Crystal record: Nb2Pt3S4Se6 (P3m1)

This crystal was modelled from V2Pt3S4Se6 (P3m1; itself made from PtSe2 by substitution) by replacing V by Nb.

How was it computed?
rev-vdW-DF2: plane-wave DFT (VASP), gave the structure
HSE06+D3(BJ): hybrid DFT (VASP), at the rev-vdW-DF2 geometry
r2SCAN+D3(BJ): meta-GGA DFT (VASP), at the rev-vdW-DF2 geometry

Computing times, on virtual CPUs of a shared Intel Xeon server
Method | k-points | One run
rev-vdW-DF2 (VASP) | 11×11×1 | 5.2 min on 16 CPUs
r2SCAN+D3(BJ) (VASP) | 11×11×1 | 17 min on 2 CPUs
HSE06+D3(BJ) (VASP) | 10×10×1 | 56 min on 16 CPUs
One run is the wall time to compute the 15-atom cell from scratch, at fixed geometry with those k-points, plus any analysis of its bands, orbitals and charges, which differs between methods. HSE06+D3(BJ) (VASP) takes its exact exchange from every second k-point along each axis.

The formation energy's elemental references include the S8 molecule. HSE06+D3(BJ) tends to make a metal's bands too wide and its moments too large, so a GGA is often nearer to measurement. The density of states is a broadened average over interpolated bands, and can be 20% or more from the value at the Fermi level itself.

What does the calculation predict?
Property | Method and value
Formation energy (eV/atom) | rev-vdW-DF2 gives −0.620
Volume per atom (Å³) | rev-vdW-DF2 gives 20.81
Density of states within 0.4 eV of E_F (states/eV per atom) | rev-vdW-DF2 gives 0.39, HSE06+D3(BJ) gives 0.25, r2SCAN+D3(BJ) gives 0.34

It has no band gap in rev-vdW-DF2, and the states at the Fermi level are mainly Nb d. It has none in HSE06+D3(BJ) either.

Where are the atoms?
The crystal is trigonal (P3m1). Its primitive cell in extended XYZ format, in Å:
15
Lattice="1.7977 -3.1137 0 1.7977 3.1137 0 0 0 27.8887" pbc="T T T"
S 1.798 -1.038 9.802
S 1.798 1.038 7.033
S 1.798 1.038 12.691
S 1.798 1.038 23.711
Nb 0 0 5.614
Nb 0 0 11.243
Se 1.798 -1.038 3.975
Se 1.798 1.038 1.122
Se 1.798 -1.038 15.446
Se 1.798 -1.038 21.087
Se 1.798 1.038 18.244
Se 1.798 -1.038 26.216
Pt 0 0 27.605
Pt 0 0 16.845
Pt 0 0 22.475